Relaxed structures: PdAuCuSn2

The outermost plane of Sn on both faces of a (11-20) film of PdAuCuSn2 was replaced by In, Sb or Bi. The film has 20 atoms in its cell. They relaxed, at the in-plane lattice that an earlier step gave it.

A (11-20) film of PdAuCuSn2, about 9 Å thick (on the ordered crystal's own axes), relaxed in PBEsol:
20
Lattice="5.5247 0 0 0 7.6163 0 0 0 19.5956" pbc="T T F"
Sn 1.524 1.19 6.234
Cu 1.232 3.773 6.531
Sn 4.021 3.905 6.529
Pd 2.754 6.362 6.747
Au 0.004 6.207 6.755
Cu 1.255 0.09 8.599
Pd 2.738 2.43 8.56
Sn 4.098 0.061 8.684
Au 5.493 2.677 8.756
Sn 1.742 5.041 8.778
Sn 1.742 1.233 10.818
Au 5.493 6.485 10.84
Sn 4.098 3.869 10.912
Cu 1.255 3.898 10.997
Pd 2.738 6.238 11.036
Au 0.004 2.399 12.841
Pd 2.754 2.554 12.849
Sn 4.021 0.097 13.067
Cu 1.232 7.581 13.065
Sn 1.524 4.998 13.362

A (11-20) film of PdAuCuSn2, about 9 Å thick (on the ordered crystal's own axes), with In for the outermost Sn, relaxed in PBEsol:
20
Lattice="5.5247 0 0 0 7.6163 0 0 0 20.1283" pbc="T T F"
In 1.52 1.173 6.391
Cu 1.276 3.775 6.811
Sn 4.064 3.892 6.826
Au 0.006 6.221 6.977
Pd 2.74 6.302 7.02
Cu 1.257 0.105 8.809
Pd 2.743 2.48 8.841
Sn 4.072 0.067 8.921
Au 5.496 2.665 9.074
Sn 1.687 5.055 9.079
Sn 1.687 1.246 11.049
Au 5.496 6.473 11.054
Sn 4.072 3.876 11.208
Cu 1.257 3.913 11.32
Pd 2.743 6.289 11.287
Pd 2.74 2.493 13.109
Au 0.006 2.413 13.151
Sn 4.064 0.084 13.302
Cu 1.276 7.583 13.317
In 1.52 4.981 13.737

A (11-20) film of PdAuCuSn2, about 9 Å thick (on the ordered crystal's own axes), with Sb for the outermost Sn, relaxed in PBEsol:
20
Lattice="5.5247 0 0 0 7.6163 0 0 0 20.1283" pbc="T T F"
Sb 1.679 1.196 6.521
Cu 1.141 3.698 6.826
Sn 3.954 3.893 6.781
Pd 2.777 6.385 6.992
Au 0.01 6.154 7.061
Cu 1.234 0.145 8.852
Sn 4.095 0.079 8.937
Pd 2.727 2.429 8.861
Sn 1.764 5.047 9.005
Au 5.482 2.708 9.066
Sn 1.764 1.238 11.123
Au 5.482 6.517 11.062
Sn 4.095 3.887 11.191
Cu 1.234 3.953 11.276
Pd 2.727 6.238 11.267
Au 0.01 2.346 13.067
Pd 2.777 2.577 13.136
Sn 3.954 0.085 13.347
Cu 1.141 7.506 13.302
Sb 1.679 5.005 13.608

A (11-20) film of PdAuCuSn2, about 9 Å thick (on the ordered crystal's own axes), with Bi for the outermost Sn, relaxed in PBEsol:
20
Lattice="5.5247 0 0 0 7.6163 0 0 0 20.1283" pbc="T T F"
Bi 1.746 1.22 6.368
Cu 1.191 3.794 6.832
Sn 3.997 3.846 6.786
Pd 2.749 6.282 7.004
Au 5.504 6.174 7.052
Cu 1.212 0.165 8.785
Sn 4.06 0.057 8.936
Pd 2.733 2.442 8.869
Au 5.49 2.705 9.056
Sn 1.704 5.05 9.058
Sn 1.704 1.241 11.071
Au 5.49 6.513 11.072
Sn 4.06 3.866 11.193
Cu 1.212 3.973 11.343
Pd 2.733 6.25 11.26
Au 5.504 2.365 13.077
Pd 2.749 2.474 13.124
Sn 3.997 0.038 13.342
Cu 1.191 7.603 13.297
Bi 1.746 5.028 13.76
